Crystal record: Ba4AsTe2Br (I4/mmm)

Ba4AsTe2Br was modelled from Ba4SbTe2Br (I4/mmm) by replacing Sb by As.

How was it computed?
VASP relaxed the cell in HSE06, with PBE PAW potentials (As, Br, Te_GW, Ba_sv_GW), a 520 eV cutoff, Gaussian smearing of 0.02 eV, 25% exact exchange screened at 0.2 1/Å, and energies, forces and stresses corrected to twice the k-points along each axis by r2SCAN's change. A copy was also relaxed with r2SCAN (VASP).

Computing times, on virtual CPUs of a shared Intel Xeon server
Method | k-points | One run
HSE06 (VASP) | 2×2×2 | 6 min on 2 CPUs
r2SCAN (VASP) | 5×5×5 | 3.7 min on 6 CPUs
r2SCAN+D3(BJ) (VASP) | 5×5×5 | 9.4 min on 2 CPUs
MS-B86bl (VASP) | 5×5×5 | 4.2 min on 4 CPUs
PBEsol0 (VASP) | 3×3×3 | 4.9 min on 16 CPUs
One run is the wall time to compute the 8-atom cell from scratch, at fixed geometry with those k-points, plus any analysis of its bands, orbitals and charges, which differs between methods. Semilocal runs correct the energies, forces and stresses of HSE06 (VASP) for a coarse k-mesh, and a single run's time leaves them out.

Spin-orbit coupling is left out of the properties listed below, though the crystal holds Te. The formation energy's elemental references include the Br2 molecule. The HSE06 k-mesh is coarse, which can put its gap about 0.1 eV off.

Where are the atoms?
The crystal is tetragonal (I4/mmm). Its primitive cell in JSON:
{"lattice_angstrom": [[-3.4349, 3.4349, 7.0298], [3.4349, -3.4349, 7.0298], [3.4349, 3.4349, -7.0298]], "species": ["Br", "As", "Te", "Te", "Ba", "Ba", "Ba", "Ba"], "fractional": [[0.5, 0.5, 0.0], [0.0, 0.0, 0.0], [0.75, 0.25, 0.5], [0.25, 0.75, 0.5], [0.5, 0.0, 0.5], [0.0, 0.5, 0.5], [0.2265, 0.2265, 0.0], [0.7735, 0.7735, 0.0]]}

What is known of its stability?
At 0 K, the machine-learned potential PET-OMAD-S+D3(BJ) finds no imaginary vibration in a supercell of 64 atoms.

What does the calculation predict?
Property | HSE06 | r2SCAN
Band gap (eV) | 1.45 | 1.07
Formation energy (eV/atom) | −1.920 | −2.009
Volume per atom (Å³) | 41.47 | 41.66
Bulk modulus (GPa) | 28 | 29

In HSE06 the gap is indirect; the valence edge is mainly As p; the conduction edge is mainly Ba d. The hybrid PBEsol0 in the program VASP disagrees on the band gap, giving 2.03 eV. WC in the program GPAW disagrees on the band gap, giving 0.60 eV.